NaAgHgGeSSe3 (P1)

NaAgHgGeSSe3 was derived from Ag2HgGeSSe3 (Cm) by replacing 50% of the Ag by Na in an ordered pattern.

Our DFT code relaxed the cell in r2SCAN, with our DFT code's soft PAW datasets, plane waves to 500 eV, Gaussian smearing of 0.02 eV. A copy was also relaxed with the hybrid HSE06 (our DFT code) and PBEsol (our DFT code).

Computing times, on virtual CPUs of a shared Intel Xeon server
Method | k-points | One run
r2SCAN (our DFT code) | 5×5×5 | 3.4 min on 2 CPUs
PBEsol (our DFT code) | 5×5×5 | 3.7 min on 1 CPU
mBJ (VASP) | 5×5×5 | not given
TM (VASP) | 5×5×5 | not given
HSE12 (VASP) | 3×3×3 | not given
HSE06 (our DFT code) | 3×3×3 | 3.4 min on 1 CPU
One run is the wall time to compute the 8-atom cell from scratch, at fixed geometry with those k-points, plus any analysis of its bands, orbitals and charges, which differs between methods. Semilocal runs correct the energies, forces and stresses of HSE06 (our DFT code) for a coarse k-mesh, and a single run's time leaves them out.

Spin-orbit coupling is left out of the properties listed below, though the crystal holds Hg. The formation energy's elemental references include the S8 molecule. The HSE06 k-mesh is coarse, which can put its gap about 0.05 eV off.

data_NaAgHgGeSSe3
_symmetry_space_group_name_H-M 'P1'
_symmetry_Int_Tables_number 1
_cell_length_a 5.778
_cell_length_b 5.819
_cell_length_c 7.411
_cell_angle_alpha 67.53
_cell_angle_beta 68.67
_cell_angle_gamma 89.27
loop_
_atom_site_label
_atom_site_fract_x
_atom_site_fract_y
_atom_site_fract_z
S1 0.143 0.1698 0.7188
Ge1 0.0005 0.4751 0.5155
Se1 0.6578 0.5793 0.758
Se2 0.8699 0.3661 0.2865
Se3 0.3067 0.8368 0.2813
Na1 0.7709 0.7965 0.0027
Ag1 0.2269 0.2627 0.9989
Hg1 0.5022 0.9629 0.5113

Method | Band gap (eV) | Formation energy (eV/atom) | Volume per atom (Å³) | Bulk modulus (GPa)
r2SCAN | 0.66 | −0.482 | 26.52 | n/a
HSE06 | 1.21 | −0.494 | 26.82 | n/a
PBEsol | 0.30 | −0.376 | 25.83 | 30

In r2SCAN the gap is indirect; the valence edge is mainly Se p. The hybrid HSE12 in the program VASP disagrees on the band gap, giving 1.57 eV.

At 0 K, r2SCAN finds no imaginary vibration at the zone centre.